Relaxed structures: AgS4Br

In AgS4Br, every Br atom was replaced by Cl or I. Each began in the structure of AgS4Br, and the atoms and the lattice relaxed within its symmetry.

AgS4Cl (I41/a), held on the lattice of AgS4Br, relaxed in PBEsol (VASP):
{"group": "I4_1/a", "origin": 2, "cell": {"a": 5.949, "c": 17.196}, "sites": [["Ag", "4b", 0, 0.25, 0.625], ["Cl", "4a", 0, 0.25, 0.125], ["S", "16f", 0.1576, 0.4892, 0.5148]]}
